Computed properties of TaW2PtSe8 (P-6m2)

This crystal was modelled from TaW2ReSe8 (P-6m2; itself made from WSe2 by substitution) by replacing Re by Pt.

We optimised the atoms and lattice with plane-wave PBE+D3(BJ) in GPAW, keeping the symmetry.

Computing times, on virtual CPUs of a shared server
Method | k-points | One run
PBE+D3(BJ) (GPAW) | 11×11×1 | 2.3 min on 2 CPUs
rSCAN (VASP) | 11×11×1 | not given
One run is the wall time to compute the 12-atom cell from scratch, at fixed geometry with those k-points, plus any analysis of its bands, orbitals and charges, which differs between methods.

The density of states is a broadened average over interpolated bands, and can be 20% or more from the value at the Fermi level itself.

The crystal is hexagonal, P-6m2 (No. 187), with a = 3.353 Å, c = 25.096 Å. Its sites are Se 2i (2/3, 1/3, 0.3135), 2g (0, 0, 0.0657), 2i (2/3, 1/3, 0.1813), 2g (0, 0, 0.4320); Ta 1f (2/3, 1/3, 1/2); W 2g (0, 0, 0.2473); Pt 1e (2/3, 1/3, 0).

Property | PBE+D3(BJ)
Formation energy (eV/atom) | −0.433
Volume per atom (Å³) | 20.37
Density of states within 0.4 eV of E_F (states/eV per atom) | 0.40

It has no band gap in PBE+D3(BJ), and the states at the Fermi level are mainly Se p, Ta d and Pt d.